Crystal record: Ca3CuAu2 (P4/mmm)

Ca3CuAu2 was built from Ca3PdAu2 (P4/mmm) by replacing Pd by Cu.

How was it computed?
r2SCAN: meta-GGA DFT, gave the structure
HSE06: hybrid DFT, relaxed for itself

Computing times, on virtual CPUs of a shared AMD EPYC server
Method | k-points | One run
r2SCAN | 11×11×4 | 43 s on 1 CPU
r2SCAN+SOC | 11×11×4 | 63 s on 2 CPUs
HSE06 | 9×9×3 | 41 s on 4 CPUs
One run is the wall time to compute the 6-atom cell from scratch, at fixed geometry with those k-points, plus any analysis of its bands, orbitals and charges, which differs between methods.

The plasma energy is the unscreened one, from the bands' slopes on the Fermi surface, which was sampled on a fine grid of its own, and not on the k-mesh. It is not the plasmon's energy, which is shifted by transitions between bands. Among metals that have been measured, Drude fits to optical data mostly come within 10% of such values for simple and noble metals. They are up to about 40% lower for transition metals and their compounds, and lower still for strongly correlated ones. The mean over directions is a root mean square. Spin-orbit coupling can matter with Au: in tests on metals with 5d elements, it lowered the plasma energy by 5% typically and 17% at most. The resistivity is only the part that phonons cause in a perfect, ordered crystal, by the Boltzmann equation with harmonic phonons and no thermal expansion. In tests, half of 74 compounds measured 1.1 to 2 times r2SCAN's value, or 1.2 to 2.1 times PBEsol's, in part from their defects. A quarter measured more, carbides often several times as much, and a few about a third less than was computed. Spin-orbit coupling is left out, and can matter with Au: in tests with Ta, W, Re, Ir and Pt, leaving it out put the resistivity 4 to 36% low. The mean over directions is the inverse of the mean conductivity, and is near a polycrystal's value. HSE06 tends to make a metal's bands too wide and its moments too large, so a GGA is often nearer to measurement.

What does the calculation predict?
Method | Formation energy (eV/atom) | Volume per atom (Å³) | Resistivity from phonons at 300 K (mean over directions), in μΩ cm | Drude plasma energy (mean over directions), in eV
r2SCAN | −0.542 | 22.97 | 12.5 | 6.44
HSE06 | −0.478 | 24.07 | n/a | n/a

It has no band gap in r2SCAN. It has none in HSE06 either.

What is known of its stability?
At 0 K, r2SCAN finds no imaginary vibration in a supercell of 192 atoms.

Where are the atoms?
The crystal is tetragonal (P4/mmm). Its primitive cell in extended XYZ format, in Å:
6
Lattice="3.614 0 0 0 3.614 0 0 0 10.5541" pbc="T T T"
Ca 0 0 0
Ca 0 0 3.541
Ca 0 0 7.013
Cu 1.807 1.807 5.277
Au 1.807 1.807 1.802
Au 1.807 1.807 8.752